Relaxed structures: HfTa2Nb3N6

One point defect at a time was put into HfTa2Nb3N6: Hf-on-Ta antisite; N interstitial; C interstitial. The perfect cell has 48 atoms. Its lattice was held, and the atoms relaxed.

A neutral Hf-on-Ta antisite in HfTa2Nb3N6 (P-6m2), 48-atom cell, relaxed in r2SCAN:
{"group": "P3m1", "cell": {"a": 5.972, "c": 16.738}, "sites": [["Hf", "1a", 0, 0, 0.6669], ["Hf", "1c", "2/3", "1/3", 0.5004], ["Hf", "3d", 0.1666, 0.3332, 0.5006], ["N", "1b", "1/3", "2/3", 0.0834], ["N", "1b", "1/3", "2/3", 0.2505], ["N", "1b", "1/3", "2/3", 0.4136], ["N", "1b", "1/3", "2/3", 0.586], ["N", "1b", "1/3", "2/3", 0.7495], ["N", "1b", "1/3", "2/3", 0.9164], ["N", "3d", 0.3327, 0.1663, 0.9166], ["N", "3d", 0.3327, 0.1663, 0.4134], ["N", "3d", 0.3334, 0.1667, 0.0834], ["N", "3d", 0.3334, 0.1667, 0.2505], ["N", "3d", 0.3374, 0.1687, 0.5853], ["N", "3d", 0.3391, 0.1696, 0.7509], ["Nb", "1a", 0, 0, 0], ["Nb", "1c", "2/3", "1/3", 0.1663], ["Nb", "1c", "2/3", "1/3", 0.8338], ["Nb", "3d", 0.0001, 0.5001, 0.9999], ["Nb", "3d", 0.1667, 0.3334, 0.1663], ["Nb", "3d", 0.1667, 0.3335, 0.8333], ["Ta", "1a", 0, 0, 0.3333], ["Ta", "3d", 0, 0.5, 0.3335], ["Ta", "3d", 0.0004, 0.5002, 0.6661]]}

A neutral Hf-on-Ta antisite in HfTa2Nb3N6 (P-6m2), 48-atom cell, relaxed in PBEsol:
{"group": "P3m1", "cell": {"a": 5.951, "c": 16.553}, "sites": [["Hf", "1a", 0, 0, 0.6674], ["Hf", "1c", "2/3", "1/3", 0.5002], ["Hf", "3d", 0.1666, 0.3332, 0.5005], ["N", "1b", "1/3", "2/3", 0.0831], ["N", "1b", "1/3", "2/3", 0.2497], ["N", "1b", "1/3", "2/3", 0.4132], ["N", "1b", "1/3", "2/3", 0.5865], ["N", "1b", "1/3", "2/3", 0.7503], ["N", "1b", "1/3", "2/3", 0.9167], ["N", "3d", 0.3325, 0.1663, 0.917], ["N", "3d", 0.3327, 0.1663, 0.413], ["N", "3d", 0.3334, 0.1667, 0.0832], ["N", "3d", 0.3334, 0.1667, 0.2497], ["N", "3d", 0.3375, 0.1688, 0.5857], ["N", "3d", 0.3393, 0.1696, 0.7517], ["Nb", "1a", 0, 0, 0.0001], ["Nb", "1c", "2/3", "1/3", 0.1659], ["Nb", "1c", "2/3", "1/3", 0.8345], ["Nb", "3d", 0.0001, 0.5001, 0.9999], ["Nb", "3d", 0.1667, 0.3334, 0.1658], ["Nb", "3d", 0.1667, 0.3335, 0.8338], ["Ta", "1a", 0, 0, 0.3328], ["Ta", "3d", 0, 0.5, 0.3329], ["Ta", "3d", 0.0001, 0.5, 0.6667]]}

A neutral N interstitial in HfTa2Nb3N6 (P-6m2), 48-atom cell, relaxed in r2SCAN:
49
Lattice="5.9724 0 0 -2.9862 5.1722 0 0 0 16.7382" pbc="T T T"
N 1.493 2.549 1.382
N 4.479 2.551 1.376
N -0.002 5.137 1.378
N 2.988 5.137 1.378
Nb 4.479 0.812 2.743
Nb 1.493 0.811 2.765
Nb 0.004 3.403 2.756
Nb 2.982 3.403 2.756
N 4.479 2.559 4.12
N 1.493 2.529 4.182
N 0.006 5.065 4.151
N 2.98 5.065 4.151
Ta -0.09 1.584 5.465
Ta 3.077 1.584 5.465
Ta 1.493 4.197 5.592
Ta -1.493 4.267 5.574
N 0.823 2.579 6.94
N 2.163 2.579 6.94
N 4.479 2.562 6.859
N 0.007 5.163 6.903
N 2.979 5.163 6.903
Hf 4.479 0.937 8.346
Hf 1.493 0.988 8.383
Hf -0.079 3.592 8.477
Hf 3.065 3.592 8.477
N 1.493 2.652 9.847
N -0.007 0.103 9.856
N 2.993 0.103 9.856
N -1.493 2.62 9.876
Ta 0 1.779 11.189
Ta 2.986 1.779 11.189
Ta -1.493 4.369 11.198
Ta 1.493 4.366 11.186
N -0.002 0.036 12.568
N 2.988 0.036 12.568
N -1.493 2.622 12.571
N 1.493 2.621 12.567
Nb 1.493 0.872 13.967
Nb 4.479 0.873 13.968
Nb 0.001 3.459 13.967
Nb 2.985 3.459 13.967
N 1.493 2.585 15.347
N 4.479 2.584 15.344
N 0.001 5.171 15.344
N 2.985 5.171 15.344
Nb 0 1.706 16.732
Nb 2.986 1.706 16.732
Nb -1.493 4.294 16.727
Nb 1.493 4.293 16.731

A neutral N interstitial in HfTa2Nb3N6 (P-6m2), 48-atom cell, relaxed in PBEsol:
49
Lattice="5.9513 0 0 -2.9756 5.154 0 0 0 16.5533" pbc="T T T"
N 1.488 2.538 1.36
N 4.463 2.541 1.353
N -0.002 5.118 1.357
N 2.977 5.118 1.357
Nb 1.488 0.805 2.729
Nb 4.463 0.807 2.704
Nb 0.005 3.387 2.716
Nb 2.971 3.387 2.716
N 1.488 2.517 4.121
N 4.463 2.553 4.058
N 0.01 5.04 4.092
N 2.966 5.04 4.092
Ta -0.092 1.579 5.388
Ta 3.067 1.579 5.388
Ta -1.488 4.249 5.505
Ta 1.488 4.178 5.526
N 4.463 2.554 6.785
N 0.003 5.144 6.824
N 2.972 5.144 6.824
N 0.819 2.57 6.859
N 2.156 2.57 6.859
Hf 4.463 0.924 8.254
Hf 1.488 0.982 8.288
Hf -0.076 3.571 8.393
Hf 3.052 3.571 8.393
N 1.488 2.646 9.746
N -0.004 0.108 9.755
N 2.98 0.108 9.755
N -1.488 2.61 9.776
Ta 0.002 1.779 11.076
Ta 2.974 1.779 11.076
Ta -1.488 4.36 11.083
Ta 1.488 4.357 11.071
N -0.002 0.038 12.441
N 2.977 0.038 12.441
N -1.488 2.616 12.444
N 1.488 2.616 12.442
Nb 1.488 0.871 13.82
Nb 4.463 0.871 13.819
Nb 0.001 3.448 13.82
Nb 2.974 3.448 13.82
N 0 0 15.178
N 2.976 0 15.178
N 1.488 2.577 15.182
N 4.463 2.575 15.179
Nb 0 1.701 16.546
Nb 2.975 1.701 16.546
Nb -1.488 4.279 16.542
Nb 1.488 4.278 16.545

A neutral C interstitial in HfTa2Nb3N6 (P-6m2), 48-atom cell, relaxed in r2SCAN:
49
Lattice="5.9724 0 0 -2.9862 5.1722 0 0 0 16.7382" pbc="T T T"
N 0.001 0.01 1.368
N 2.985 0.01 1.368
N -1.493 2.6 1.367
N 1.493 2.598 1.368
Nb 1.493 0.903 2.745
Nb 4.479 0.903 2.745
Nb -0.004 3.484 2.74
Nb 2.99 3.484 2.74
N 0.004 0.047 4.133
N 2.983 0.047 4.133
N -1.493 2.66 4.135
N 1.493 2.661 4.122
Ta 0.003 1.822 5.527
Ta 2.983 1.822 5.527
Ta -1.493 4.401 5.517
Ta 1.493 4.415 5.516
N 0.122 0.172 6.767
N 2.864 0.172 6.767
N -1.493 2.593 6.938
C 1.493 2.61 6.921
N 1.493 3.89 7.519
Hf 4.479 0.673 8.287
Hf 1.493 0.786 8.33
Hf -0.121 3.27 8.495
Hf 3.107 3.27 8.495
N 0.013 5.059 9.832
N 2.973 5.059 9.832
N 4.479 2.384 9.906
N 1.493 2.464 9.867
Ta 0.009 1.595 11.198
Ta 2.978 1.595 11.198
Ta -1.493 4.201 11.179
Ta 1.493 4.198 11.178
N 1.493 2.5 12.568
N 4.479 2.497 12.57
N 0.002 5.074 12.561
N 2.984 5.074 12.561
Nb 1.493 0.797 13.962
Nb 4.479 0.797 13.963
Nb 0.001 3.384 13.962
Nb 2.985 3.384 13.962
N 1.493 2.544 15.338
N 4.479 2.543 15.337
N -0.001 5.131 15.337
N 2.987 5.131 15.337
Nb -0.001 1.708 16.723
Nb 2.987 1.708 16.723
Nb -1.493 4.293 16.721
Nb 1.493 4.294 16.721

A neutral C interstitial in HfTa2Nb3N6 (P-6m2), 48-atom cell, relaxed in PBEsol:
49
Lattice="5.9513 0 0 -2.9756 5.154 0 0 0 16.5533" pbc="T T T"
N 0.001 0.008 1.347
N 2.974 0.008 1.347
N -1.488 2.589 1.345
N 1.488 2.585 1.347
Nb 1.488 0.896 2.708
Nb 4.463 0.897 2.706
Nb -0.004 3.467 2.701
Nb 2.979 3.467 2.701
N 0.005 0.044 4.074
N 2.971 0.044 4.074
N -1.488 2.646 4.074
N 1.488 2.646 4.067
Ta -1.488 4.373 5.45
Ta 1.488 4.4 5.436
Ta 0.001 1.81 5.456
Ta 2.975 1.81 5.456
N 0.123 0.164 6.694
N 2.853 0.164 6.694
C 1.488 2.601 6.843
N -1.488 2.581 6.85
N 1.488 3.883 7.424
Hf 4.463 0.677 8.197
Hf 1.488 0.788 8.243
Hf -0.119 3.269 8.405
Hf 3.095 3.269 8.405
N 0.009 5.049 9.732
N 2.966 5.049 9.732
N 4.463 2.374 9.806
N 1.488 2.459 9.761
Ta 0.009 1.594 11.084
Ta 2.966 1.594 11.084
Ta -1.488 4.186 11.063
Ta 1.488 4.188 11.063
N 1.488 2.496 12.442
N 4.463 2.49 12.444
N 0.002 5.057 12.434
N 2.974 5.057 12.434
Nb 1.488 0.794 13.814
Nb 4.463 0.795 13.815
Nb 0.001 3.373 13.815
Nb 2.975 3.373 13.815
N 1.488 2.536 15.174
N 4.463 2.534 15.171
N -0.001 5.114 15.171
N 2.976 5.114 15.171
Nb -0.001 1.701 16.538
Nb 2.976 1.701 16.538
Nb -1.488 4.278 16.534
Nb 1.488 4.278 16.536
